Monoclinic HfZr2Se3Te2S from first principles

This crystal was modelled from HfZr2Se3Te3 (Cm; itself made from ZrSe2 by substitution) by replacing 33.3% of the Te by S in an ordered pattern.

Structure relaxed by r2SCAN+D3(BJ) in the program VASP. Also run on that structure: the hybrid HSE06+D3(BJ) (VASP). Relaxed separately: rev-vdW-DF2 (VASP).

Computing times, on virtual CPUs of a shared Intel Xeon server
Method | k-points | One run
r2SCAN+D3(BJ) (VASP) | 8×8×4 | not given
r2SCAN+D3(BJ) (GPAW) | 8×8×4 | 10 min on 8 CPUs
rev-vdW-DF2 (VASP) | 8×8×4 | not given
r2SCAN-L (VASP) | 8×8×4 | not given
HSE06+D3(BJ) (VASP) | 5×5×2 | not given
N12-SX (VASP) | 5×5×2 | not given
One run is the wall time to compute the 9-atom cell from scratch, at fixed geometry with those k-points, plus any analysis of its bands, orbitals and charges, which differs between methods.

Spin-orbit coupling is left out of the properties listed below, though the crystal holds Te. The formation energy's elemental references include the S8 molecule. The density of states is a broadened average over interpolated bands, and can be 20% or more from the value at the Fermi level itself.

Band gap (eV): r2SCAN+D3(BJ) gives 0.05, HSE06+D3(BJ) gives 0.32, rev-vdW-DF2 gives 0.00
Formation energy (eV/atom): r2SCAN+D3(BJ) gives −1.427, rev-vdW-DF2 gives −1.239
Volume per atom (Å³): r2SCAN+D3(BJ) gives 27.51, rev-vdW-DF2 gives 26.90
Density of states within 0.4 eV of E_F (states/eV per atom): rev-vdW-DF2 gives 0.23

Its r2SCAN+D3(BJ) energy of mixing from HfZr2Se3Te3 and HfZr2Se3S3 in the Cm structure is +9 meV/atom.

data_HfZr2Se3Te2S
_symmetry_space_group_name_H-M 'Cm'
_symmetry_Int_Tables_number 8
_cell_length_a 14.442
_cell_length_b 3.823
_cell_length_c 9.446
_cell_angle_alpha 90
_cell_angle_beta 108.3
_cell_angle_gamma 90
loop_
_atom_site_label
_atom_site_fract_x
_atom_site_fract_y
_atom_site_fract_z
Se1 0.1897 0 0.1519
Se2 0.1415 0 0.5204
Se3 0.5284 0 0.8144
Zr1 0.9996 0 0.9925
Zr2 0.3312 0 0.6761
S1 0.8151 0 0.8441
Te1 0.4576 0 0.1955
Te2 0.8719 0 0.4704
Hf1 0.6649 0 0.3348